Relaxed structures: LaCoO3

In LaCoO3, every Co atom was replaced by Cr, Fe or Ni. Each began in the structure of LaCoO3, and the atoms and the lattice relaxed within its symmetry.

LaCoO3 (Pm-3m), spin-polarized, unstable to distortion according to a learned potential, relaxed in PBEsol (Quantum ESPRESSO):
{"group": "Pm-3m", "cell": {"a": 3.784}, "sites": [["Co", "1a", 0, 0, 0], ["La", "1b", 0.5, 0.5, 0.5], ["O", "3d", 0, 0, 0.5]]}

LaCrO3 (Pm-3m), spin-polarized, not the ground state, unstable to distortion according to a learned potential, relaxed in r2SCAN (VASP):
{"group": "Pm-3m", "cell": {"a": 3.884}, "sites": [["Cr", "1a", 0, 0, 0], ["La", "1b", 0.5, 0.5, 0.5], ["O", "3d", 0, 0, 0.5]]}
